Relaxed structures from a DFT study of Nb on Bi's site in SrBi2Ta2O9 (Cmc21)

They can include metastable forms and reference structures, such as a clean host or a free molecule. Learned potentials proposed many of the starting structures, and made any amorphous part.

A periodic cell (Bi15NbO72Sr8Ta16, charge +2), relaxed in DD-RSH-CAM:
112
Lattice="0 0 -11.1166 0 11.1055 -5.5583 12.5713 -2.7764 0" pbc="T T T"
O 1.67 8.316 -15.459
O 10.571 8.357 -15.491
O 6.186 8.554 -15.108
O 8.688 4.501 -14.162
O 3.884 7.335 -14.139
Ta 10.53 4.166 -14.011
O 0.011 6.692 -14.05
Ta 2.064 6.928 -13.994
Sr 0 9.722 -14.034
Bi 7.461 6.782 -13.463
Bi 4.944 9.501 -13.368
Bi 4.991 3.87 -13.335
O 10.511 2.716 -12.728
O 2.16 5.465 -12.708
O 10.88 5.516 -12.672
O 1.683 8.288 -12.666
O 10.466 8.283 -12.729
O 6.375 5.306 -12.367
O 6.185 8.131 -12.344
O 5.99 2.369 -12.181
O 8.688 0.968 -11.414
O 3.903 9.341 -11.362
O 0.005 9.965 -11.373
Sr 12.545 -1.442 -11.262
O 0.026 4.387 -11.343
O 8.684 6.515 -11.294
Ta 10.545 6.948 -11.259
Ta 10.504 1.365 -11.248
O 3.868 3.45 -11.196
Ta 2.034 4.097 -11.221
Sr 0.006 6.912 -11.245
Ta 2.066 9.7 -11.248
Bi 7.419 -1.161 -10.722
Bi 7.748 4.613 -10.654
Bi 5.022 7.113 -10.593
Nb 5.216 1.968 -10.391
O 10.508 2.797 -9.953
O 1.947 -0.021 -9.95
O 10.909 0.002 -9.899
O 6.121 0.377 -9.93
O 1.56 2.78 -9.894
O 2.103 5.54 -9.949
O 10.936 5.578 -9.915
O 1.7 8.34 -9.908
O 10.512 8.363 -9.948
O 6.41 5.801 -9.566
O 6.208 8.536 -9.563
O 6.263 3.063 -9.483
O 3.869 1.725 -9.056
O 8.647 -0.988 -8.59
O 8.725 4.622 -8.606
O 0.02 6.696 -8.577
O 3.914 7.269 -8.582
Ta 10.439 -1.363 -8.481
O 0.047 1.155 -8.457
Ta 1.997 1.371 -8.503
Sr 12.565 1.391 -8.464
Ta 10.544 4.186 -8.472
Ta 2.063 6.935 -8.47
Sr 0.012 9.725 -8.462
Bi 4.971 9.49 -7.862
Bi 7.579 6.804 -7.788
Bi 7.568 1.238 -7.701
Bi 5.022 4.125 -7.647
O 2.165 -0.049 -7.197
O 10.53 2.74 -7.185
O 2.065 5.504 -7.169
O 10.483 8.297 -7.17
O 10.872 -0.037 -7.127
O 1.847 2.732 -7.136
O 10.905 5.515 -7.114
O 1.688 8.274 -7.13
O 6.317 -0.18 -6.825
O 6.225 2.643 -6.713
O 6.338 5.451 -6.736
O 6.212 8.168 -6.747
O 8.668 1.093 -5.871
O 0.013 4.351 -5.832
O 8.686 6.563 -5.795
O 12.558 7.127 -5.819
O 3.88 9.326 -5.81
Sr 0.006 1.388 -5.707
Ta 10.549 1.381 -5.698
O 3.944 3.929 -5.746
Ta 2.067 4.156 -5.674
Sr 0.009 6.916 -5.682
Ta 10.527 6.916 -5.68
Ta 2.046 9.672 -5.682
Bi 7.515 -1.225 -5.075
Bi 4.981 7.178 -5.06
Bi 5.008 1.583 -5
Bi 7.551 4.37 -4.962
O 2.039 0.025 -4.398
O 10.892 0.029 -4.362
O 1.692 2.79 -4.361
O 10.567 2.8 -4.398
O 2.015 5.571 -4.371
O 10.906 5.561 -4.333
O 6.357 0.213 -4.063
O 6.326 5.778 -3.975
O 6.194 2.979 -3.883
O 8.684 -0.935 -3.068
O 12.561 -1.614 -3.007
O 3.882 1.735 -3.043
Ta 10.517 -1.374 -2.909
Ta 2.044 1.375 -2.902
Sr 0.007 4.166 -2.897
Bi 7.555 1.113 -2.304
O 2.049 -0.059 -1.62
O 10.91 -0.035 -1.566
O 1.675 2.733 -1.573
O 6.402 -0.319 -1.385
